Ru3Co2Al5 (R-3m)

The starting structure is that of RuAl (Pm-3m), with 2/5 of the Ru replaced by Co in one ordered arrangement.

Structure relaxed by r2SCAN in the program VASP. Relaxed separately: PBEsol (VASP), the machine-learned potential PET-OMat-S and OFR2 (VASP).

Computing times, on virtual CPUs of a shared AMD EPYC server
Method | k-points | One run
r2SCAN (VASP) | 9×9×9 | 3.6 min on 8 CPUs
PBEsol (VASP) | 9×9×9 | 3.1 min on 2 CPUs
OFR2 (VASP) | 9×9×9 | 2.2 min on 6 CPUs
LAK (VASP) | 9×9×9 | 2.8 min on 12 CPUs
PET-OMat-S | n/a | under 1 s on 1 CPU
One run is the wall time to compute the 10-atom cell from scratch, at fixed geometry with those k-points, plus any analysis of its bands, orbitals and charges, which differs between methods.

The properties listed below are for a state with no moment on Co. Optical values are for the mean permittivity over polarisations, from direct transitions, broadened by 0.1 eV or more, and lack excitons, local fields and phonons. They have a k-mesh of their own (12×12×12), which can leave them a few per cent off. Free electrons have Gaussian fillings of 0.2 eV here, and an assumed damping of 0.1 eV. In tests on known metals, the reflectance of orange or red light was typically 5 points off, but up to 30 in coloured ones such as copper and gold. In tests on known crystals, the index and extinction at 193 nm were typically 0.1 off, and at times 0.6. OFR2 is an orbital-free form of r2SCAN, made for metals, which takes the density's Laplacian in place of the kinetic energy density. The density of states is a broadened average over interpolated bands, and can be 20% or more from the value at the Fermi level itself.

The crystal is trigonal (R-3m). Its primitive cell in POSCAR format:
Ru3Co2Al5
1.0
-4.1371 0 0
2.0685 -3.5828 0
2.0685 1.1943 8.4556
Al Co Ru
5 2 3
Direct
0.8015 0.4008 0.2023
0.6004 0.8002 0.4006
0.3996 0.1998 0.5994
0.1985 0.5992 0.7977
0 0 0
0.2019 0.101 0.3029
0.7981 0.899 0.6971
0 0.5 0.5
0.5967 0.2984 0.8951
0.4033 0.7016 0.1049

Formation energy (eV/atom): r2SCAN gives −0.675, PBEsol gives −0.636, PET-OMat-S gives −0.629, OFR2 gives −0.633
Volume per atom (Å³): r2SCAN gives 12.53, PBEsol gives 12.48, PET-OMat-S gives 12.85, OFR2 gives 12.46
Reflectance at 589 nm (%): r2SCAN gives 41.6, PBEsol gives 48.6
Refractive index at 589 nm: r2SCAN gives 2.97, PBEsol gives 2.88
Extinction coefficient at 193 nm: r2SCAN gives 1.47, PBEsol gives 1.83
Bulk modulus (GPa): PET-OMat-S gives 186
Density of states at E_F (states/eV per atom): r2SCAN gives 0.55, PBEsol gives 0.67, OFR2 gives 0.63

It has no band gap in r2SCAN, and the states at the Fermi level are mainly Co d and Ru d.

At 0 K, PET-OMat-S finds no imaginary vibration in a supercell of 40 atoms.